Relaxed structures: HfZrS3Se

Biaxial strain was applied to HfZrS3Se in the (0001) plane. Positive strain is tensile. The atoms and the rest of the lattice relaxed, so that the only stress is the imposed one.

HfZrS3Se (P3m1), +1.2% biaxial strain in the (0001) plane, relaxed in PBE+D3(BJ) (VASP):
{"group": "P3m1", "cell": {"a": 3.686, "c": 11.591}, "sites": [["Hf", "1b", "1/3", "2/3", 0.4975], ["S", "1a", 0, 0, 0.3756], ["S", "1c", "2/3", "1/3", 0.1307], ["S", "1c", "2/3", "1/3", 0.6195], ["Se", "1a", 0, 0, 0.8673], ["Zr", "1b", "1/3", "2/3", 0.0094]]}

HfZrS3Se (P3m1), +2.4% biaxial strain in the (0001) plane, relaxed in PBE+D3(BJ) (VASP):
{"group": "P3m1", "cell": {"a": 3.73, "c": 11.528}, "sites": [["Hf", "1b", "1/3", "2/3", 0.4975], ["S", "1a", 0, 0, 0.3768], ["S", "1c", "2/3", "1/3", 0.1296], ["S", "1c", "2/3", "1/3", 0.6183], ["Se", "1a", 0, 0, 0.8682], ["Zr", "1b", "1/3", "2/3", 0.0096]]}

HfZrS3Se (P3m1), +3.6% biaxial strain in the (0001) plane, relaxed in PBE+D3(BJ) (VASP):
{"group": "P3m1", "cell": {"a": 3.774, "c": 11.46}, "sites": [["Hf", "1b", "1/3", "2/3", 0.4976], ["S", "1a", 0, 0, 0.378], ["S", "1c", "2/3", "1/3", 0.1284], ["S", "1c", "2/3", "1/3", 0.6172], ["Se", "1a", 0, 0, 0.8691], ["Zr", "1b", "1/3", "2/3", 0.0097]]}

HfZrS3Se (P3m1), +3.6% biaxial strain in the (0001) plane, other dimensions held, relaxed in PBE+D3(BJ) (VASP):
{"group": "P3m1", "cell": {"a": 3.774, "c": 11.649}, "sites": [["Hf", "1b", "1/3", "2/3", 0.4976], ["S", "1a", 0, 0, 0.3796], ["S", "1c", "2/3", "1/3", 0.1267], ["S", "1c", "2/3", "1/3", 0.6155], ["Se", "1a", 0, 0, 0.871], ["Zr", "1b", "1/3", "2/3", 0.0096]]}
